Relaxed structures: LiO8

In LiO8, every O atom was replaced by S or Se. Each began in the structure of LiO8, and the atoms and the lattice relaxed within its symmetry.

LiO8 (P-1), relaxed in LDA (VASP):
{"group": "P-1", "cell": {"a": 3.997, "b": 4.73, "c": 4.783, "alpha": 72.97, "beta": 80.06, "gamma": 74.46}, "sites": [["Li", "1f", 0.5, 0, 0.5], ["O", "2i", 0.1569, 0.2656, 0.7342], ["O", "2i", 0.1616, 0.1583, 0.1983], ["O", "2i", 0.1628, 0.7712, 0.7738], ["O", "2i", 0.1641, 0.6763, 0.2372]]}

LiO8 (P-1), relaxed in BEEF-vdW (VASP):
{"group": "P-1", "cell": {"a": 4.193, "b": 5.214, "c": 5.363, "alpha": 74.63, "beta": 72.24, "gamma": 79.84}, "sites": [["Li", "1b", 0, 0, 0.5], ["O", "2i", 0.3304, 0.2616, 0.7857], ["O", "2i", 0.3331, 0.7357, 0.6939], ["O", "2i", 0.3501, 0.2921, 0.3774], ["O", "2i", 0.3567, 0.7663, 0.263]]}

LiS8 (P-1), relaxed in LDA (VASP):
{"group": "P-1", "cell": {"a": 4.991, "b": 6.179, "c": 6.411, "alpha": 67.66, "beta": 75.99, "gamma": 71.9}, "sites": [["Li", "1f", 0.5, 0, 0.5], ["S", "2i", 0.2007, 0.2598, 0.7203], ["S", "2i", 0.2009, 0.7401, 0.7865], ["S", "2i", 0.2018, 0.6758, 0.2316], ["S", "2i", 0.2045, 0.1531, 0.176]]}

LiS8 (P-1), relaxed in r2SCAN+D3(BJ) (our DFT code):
{"group": "P-1", "cell": {"a": 5.161, "b": 6.388, "c": 6.496, "alpha": 69.68, "beta": 74.81, "gamma": 72.07}, "sites": [["Li", "1f", 0.5, 0, 0.5], ["S", "2i", 0.1931, 0.678, 0.2156], ["S", "2i", 0.1957, 0.75, 0.779], ["S", "2i", 0.1978, 0.1476, 0.1786], ["S", "2i", 0.1981, 0.262, 0.7258]]}

LiSe8 (P-1), relaxed in LDA (VASP):
{"group": "P-1", "cell": {"a": 5.211, "b": 6.981, "c": 7.169, "alpha": 117.48, "beta": 92.45, "gamma": 109.72}, "sites": [["Li", "1d", 0.5, 0, 0], ["Se", "2i", 0.1922, 0.5544, 0.2855], ["Se", "2i", 0.2051, 0.1925, 0.3227], ["Se", "2i", 0.2455, 0.9655, 0.6689], ["Se", "2i", 0.2643, 0.5585, 0.8385]]}

LiSe8 (P-1), relaxed in r2SCAN+D3(BJ) (our DFT code):
{"group": "P-1", "cell": {"a": 5.426, "b": 7.134, "c": 7.341, "alpha": 63.22, "beta": 69.74, "gamma": 72.78}, "sites": [["Li", "1f", 0.5, 0, 0.5], ["Se", "2i", 0.1827, 0.7293, 0.2172], ["Se", "2i", 0.2083, 0.7313, 0.8042], ["Se", "2i", 0.2125, 0.1068, 0.1818], ["Se", "2i", 0.2488, 0.2792, 0.6619]]}

LiSe8 (P-1), relaxed in HSE06+D3(BJ) (our DFT code):
{"group": "P-1", "cell": {"a": 5.278, "b": 6.924, "c": 7.296, "alpha": 61.68, "beta": 68.94, "gamma": 72.23}, "sites": [["Li", "1f", 0.5, 0, 0.5], ["Se", "2i", 0.1799, 0.7345, 0.2101], ["Se", "2i", 0.2038, 0.109, 0.1877], ["Se", "2i", 0.2251, 0.7155, 0.8269], ["Se", "2i", 0.2629, 0.2906, 0.6517]]}
